Relaxed structures: InGaSb2

Films of InGaSb2 with (100) faces were cut to different thicknesses. Each has the bulk's composition, and bare surfaces. Indices refer to the conventional cell of the ordered crystal (Pmn21). On the cubic axes of the simpler crystal in which Ga and In aren't told apart, (100) is of the type {110}. The in-plane lattice was held at the bulk's, and all atoms relaxed.

InGaSb2 (Pmn21), relaxed in r2SCAN+D3(BJ)-ATM:
{"group": "Pmn2_1", "cell": {"a": 4.463, "b": 8.954, "c": 6.299}, "sites": [["Ga", "2a", 0, 0.617, 0.9982], ["In", "2a", 0, 0.1329, 0.0002], ["Sb", "2a", 0, 0.3866, 0.7335], ["Sb", "2a", 0, 0.8639, 0.7681]]}

The (100) surface of InGaSb2 (Pmn21), 4.5 Å film, relaxed in r2SCAN:
8
Lattice="8.9918 0 0 0 6.3268 0 0 0 15.2308" pbc="T T F"
Sb 1.219 1.93 6.144
Sb 5.524 1.719 6.251
Ga 3.396 2.909 7.276
In 7.841 2.932 7.325
In 1.151 6.096 7.906
Ga 5.596 6.072 7.954
Sb 3.468 4.882 8.98
Sb 7.773 5.094 9.087

The (100) surface of InGaSb2 (Pmn21), 4.5 Å film, relaxed in PBEsol:
8
Lattice="8.9634 0 0 0 6.2989 0 0 0 15.2308" pbc="T T F"
Sb 1.217 1.922 6.15
Sb 5.504 1.723 6.24
Ga 3.385 2.894 7.295
In 7.816 2.91 7.331
Ga 5.579 6.043 7.936
In 1.148 6.059 7.9
Sb 3.459 4.872 8.99
Sb 7.746 5.072 9.081

The (100) surface of InGaSb2 (Pmn21), 6.7 Å film, relaxed in r2SCAN:
12
Lattice="8.9918 0 0 0 6.3268 0 0 0 17.4616" pbc="T T F"
Sb 1.242 1.636 6.148
Sb 5.497 1.455 6.309
In 7.843 2.933 6.89
Ga 3.39 2.908 6.969
In 1.192 0.344 8.731
Ga 5.565 0.281 8.731
Sb 3.456 4.895 8.731
Sb 7.79 5.088 8.731
Ga 3.39 2.908 10.493
In 7.843 2.933 10.571
Sb 5.497 1.455 11.153
Sb 1.242 1.636 11.314

The (100) surface of InGaSb2 (Pmn21), 6.7 Å film, relaxed in PBEsol:
12
Lattice="8.9634 0 0 0 6.2989 0 0 0 17.4616" pbc="T T F"
Sb 1.238 1.621 6.15
Sb 5.477 1.44 6.316
In 7.821 2.901 6.925
Ga 3.374 2.889 7.004
Ga 5.552 0.309 8.731
In 1.189 0.371 8.731
Sb 3.448 4.894 8.731
Sb 7.767 5.071 8.731
Ga 3.374 2.889 10.458
In 7.821 2.901 10.537
Sb 5.477 1.44 11.146
Sb 1.238 1.621 11.312

The (100) surface of InGaSb2 (Pmn21), 8.9 Å film, relaxed in r2SCAN:
16
Lattice="8.9918 0 0 0 6.3268 0 0 0 19.6925" pbc="T T F"
Sb 1.249 1.66 6.099
Sb 5.49 1.446 6.279
In 7.839 2.848 7.001
Ga 3.394 2.849 7.062
In 1.19 0.202 8.55
Ga 5.561 0.152 8.615
Sb 3.46 4.814 8.823
Sb 7.784 5.009 8.786
Sb 5.532 1.65 10.87
Sb 1.208 1.846 10.907
Ga 3.431 3.315 11.078
In 7.802 3.366 11.143
Ga 5.598 6.012 12.631
In 1.153 6.012 12.692
Sb 3.502 4.609 13.413
Sb 7.743 4.823 13.594

The (100) surface of InGaSb2 (Pmn21), 8.9 Å film, relaxed in PBEsol:
16
Lattice="8.9634 0 0 0 6.2989 0 0 0 19.6925" pbc="T T F"
Sb 1.243 1.648 6.114
Sb 5.469 1.442 6.285
In 7.814 2.82 7.039
Ga 3.378 2.829 7.096
In 1.187 0.206 8.558
Ga 5.542 0.158 8.612
Sb 3.448 4.8 8.841
Sb 7.76 4.994 8.796
Sb 5.515 1.651 10.852
Sb 1.203 1.844 10.897
Ga 3.421 3.307 11.081
In 7.776 3.356 11.134
Ga 5.585 5.979 12.597
In 1.149 5.97 12.654
Sb 3.494 4.591 13.408
Sb 7.72 4.797 13.579

The (100) surface of InGaSb2 (Pmn21), 8.9 Å film, relaxed in r2SCAN+D3(BJ)-ATM:
16
Lattice="8.9544 0 0 0 6.2986 0 0 0 19.6925" pbc="T T F"
Sb 1.243 1.65 6.096
Sb 5.467 1.435 6.279
In 7.806 2.837 7.008
Ga 3.379 2.836 7.066
In 1.186 0.204 8.547
Ga 5.537 0.154 8.614
Sb 3.446 4.792 8.829
Sb 7.752 4.988 8.794
Sb 5.508 1.643 10.864
Sb 1.203 1.839 10.898
Ga 3.417 3.303 11.078
In 7.769 3.353 11.145
Ga 5.575 5.986 12.626
In 1.148 5.986 12.684
Sb 3.487 4.584 13.414
Sb 7.711 4.8 13.596
